Relaxed structures: InGa3N4

Shear strain was applied to InGa3N4 between [1-100] and [0001]. The strain is the decrease of the right angle between them, in hundredths of a radian. Only the atoms relaxed in the strained cells.

InGa3N4 (P63mc), +1.12% shear strain between [1-100] and [0001], relaxed in r2SCAN:
{"group": "Cm", "cell": {"a": 11.34, "b": 6.547, "c": 5.315, "beta": 90.64}, "sites": [["Ga", "2a", 0.1632, 0, 0.4991], ["Ga", "2a", 0.337, 0.5, 0.999], ["Ga", "4b", 0.0817, 0.2445, 0.9991], ["Ga", "4b", 0.4186, 0.2553, 0.499], ["In", "2a", 0.1671, 0.5, 0.4986], ["In", "2a", 0.3338, 0, 0.9986], ["N", "2a", 0.1565, 0, 0.8661], ["N", "2a", 0.1664, 0.5, 0.9064], ["N", "2a", 0.3331, 0, 0.4064], ["N", "2a", 0.3432, 0.5, 0.3658], ["N", "4b", 0.0781, 0.2352, 0.366], ["N", "4b", 0.4214, 0.2651, 0.8658]]}

InGa3N4 (P63mc), +1.12% shear strain between [1-100] and [0001], relaxed in PBEsol:
{"group": "Cm", "cell": {"a": 11.327, "b": 6.54, "c": 5.317, "beta": 90.64}, "sites": [["Ga", "2a", 0.1634, 0, 0.4992], ["Ga", "2a", 0.3369, 0.5, 0.9991], ["Ga", "4b", 0.0818, 0.2448, 0.9992], ["Ga", "4b", 0.4186, 0.255, 0.4991], ["In", "2a", 0.1671, 0.5, 0.4991], ["In", "2a", 0.3338, 0, 0.9991], ["N", "2a", 0.1567, 0, 0.8661], ["N", "2a", 0.1664, 0.5, 0.9058], ["N", "2a", 0.3331, 0, 0.4058], ["N", "2a", 0.343, 0.5, 0.3657], ["N", "4b", 0.0782, 0.2354, 0.366], ["N", "4b", 0.4213, 0.2649, 0.8658]]}

InGa3N4 (P63mc), +2.25% shear strain between [1-100] and [0001], relaxed in r2SCAN:
{"group": "Cm", "cell": {"a": 11.341, "b": 6.547, "c": 5.315, "beta": 91.29}, "sites": [["Ga", "2a", 0.1633, 0, 0.4992], ["Ga", "2a", 0.3371, 0.5, 0.999], ["Ga", "4b", 0.0819, 0.2445, 0.9992], ["Ga", "4b", 0.4188, 0.2552, 0.499], ["In", "2a", 0.1676, 0.5, 0.4986], ["In", "2a", 0.3342, 0, 0.9986], ["N", "2a", 0.1564, 0, 0.8663], ["N", "2a", 0.1662, 0.5, 0.9064], ["N", "2a", 0.3329, 0, 0.4064], ["N", "2a", 0.3431, 0.5, 0.3656], ["N", "4b", 0.0778, 0.2353, 0.3661], ["N", "4b", 0.4211, 0.2653, 0.8657]]}

InGa3N4 (P63mc), +2.25% shear strain between [1-100] and [0001], relaxed in PBEsol:
{"group": "Cm", "cell": {"a": 11.328, "b": 6.54, "c": 5.317, "beta": 91.29}, "sites": [["Ga", "2a", 0.1635, 0, 0.4993], ["Ga", "2a", 0.337, 0.5, 0.999], ["Ga", "4b", 0.082, 0.2447, 0.9992], ["Ga", "4b", 0.4187, 0.255, 0.4991], ["In", "2a", 0.1676, 0.5, 0.4991], ["In", "2a", 0.3342, 0, 0.9991], ["N", "2a", 0.1565, 0, 0.8662], ["N", "2a", 0.1662, 0.5, 0.9058], ["N", "2a", 0.3329, 0, 0.4058], ["N", "2a", 0.3429, 0.5, 0.3656], ["N", "4b", 0.0779, 0.2356, 0.366], ["N", "4b", 0.421, 0.265, 0.8657]]}

InGa3N4 (P63mc), +3.38% shear strain between [1-100] and [0001], relaxed in r2SCAN:
{"group": "Cm", "cell": {"a": 11.342, "b": 6.547, "c": 5.315, "beta": 91.94}, "sites": [["Ga", "2a", 0.1633, 0, 0.4993], ["Ga", "2a", 0.3372, 0.5, 0.9989], ["Ga", "4b", 0.082, 0.2444, 0.9992], ["Ga", "4b", 0.419, 0.2551, 0.499], ["In", "2a", 0.1681, 0.5, 0.4986], ["In", "2a", 0.3347, 0, 0.9986], ["N", "2a", 0.1562, 0, 0.8664], ["N", "2a", 0.1659, 0.5, 0.9063], ["N", "2a", 0.3327, 0, 0.4063], ["N", "2a", 0.343, 0.5, 0.3654], ["N", "4b", 0.0776, 0.2355, 0.3662], ["N", "4b", 0.4208, 0.2654, 0.8656]]}

InGa3N4 (P63mc), +3.38% shear strain between [1-100] and [0001], relaxed in PBEsol:
{"group": "Cm", "cell": {"a": 11.329, "b": 6.54, "c": 5.318, "beta": 91.94}, "sites": [["Ga", "2a", 0.1636, 0, 0.4994], ["Ga", "2a", 0.3371, 0.5, 0.999], ["Ga", "4b", 0.0822, 0.2447, 0.9993], ["Ga", "4b", 0.4189, 0.2549, 0.4991], ["In", "2a", 0.1681, 0.5, 0.4992], ["In", "2a", 0.3347, 0, 0.9992], ["N", "2a", 0.1563, 0, 0.8664], ["N", "2a", 0.1659, 0.5, 0.9057], ["N", "2a", 0.3327, 0, 0.4057], ["N", "2a", 0.3428, 0.5, 0.3654], ["N", "4b", 0.0777, 0.2357, 0.3661], ["N", "4b", 0.4207, 0.2651, 0.8656]]}
